Crystal record: Rb2YBiS4 (P2/m)

Rb2YBiS4 was built from K2YBiS4 (P2/m) by replacing K by Rb.

Method
The geometry is from r2SCAN (VASP, 450 eV cutoff) under symmetry constraints. Values from the hybrid HSE06 (VASP) and PBEsol (VASP) follow a separate relaxation.

Computing times, on virtual CPUs of a shared Intel Xeon server
Method | k-points | One run
r2SCAN (VASP) | 4×6×3 | 4.1 min on 1 CPU
PBEsol (VASP) | 4×6×3 | 2.5 min on 1 CPU
mBJ (VASP) | 4×6×3 | 4.5 min on 1 CPU
PBE0 (VASP) | 2×3×2 | 2.4 min on 6 CPUs
HSE06 (VASP) | 2×4×2 | 3 min on 16 CPUs
One run is the wall time to compute the 8-atom cell from scratch, at fixed geometry with those k-points, plus any analysis of its bands, orbitals and charges, which differs between methods. Semilocal runs correct the energies, forces and stresses of HSE06 (VASP) for a coarse k-mesh, and a single run's time leaves them out.

Spin-orbit coupling is left out of the properties listed below, though the crystal holds Bi. The formation energy's elemental references include the S8 molecule. The HSE06 k-mesh is coarse, which can put its gap about 0.05 eV off.

Structure
The crystal is monoclinic (P2/m). Its primitive cell in extended XYZ format, in Å:
8
Lattice="7.1582 0 0.0019 0 4.1078 0 -2.3562 0 7.6577" pbc="T T T"
S -0.028 0 5.316
S 4.83 0 2.344
S 1.147 2.054 2.311
S 3.655 2.054 5.349
Rb 0 0 0
Rb 3.579 2.054 0.001
Y -1.178 2.054 3.829
Bi 2.401 0 3.83

Rb has 6 S at 3.30 to 3.36 Å; Y has 6 S at 2.78 Å; Bi has 6 S at 2.85 Å.

Properties
Property | r2SCAN | HSE06 | PBEsol
Band gap (eV) | 2.39 | 2.74 | 2.03
Formation energy (eV/atom) | −1.548 | −1.428 | −1.362
Volume per atom (Å³) | 28.15 | 28.01 | 27.24
Mean static permittivity | n/a | n/a | 18.9
Bulk modulus (GPa) | 44 | n/a | 44
Harmonic-mean electron mass (m_e) | 0.422 | n/a | 0.390

In r2SCAN the gap is indirect; the valence edge is mainly S p; the conduction edge is mainly Bi p. PBE0 typically makes a semiconductor's gap 0.5 eV too wide. The hybrid PBE0 in the program VASP disagrees on the band gap, giving 3.43 eV.

Stability
At 0 K, PBEsol finds no imaginary vibration at the zone centre.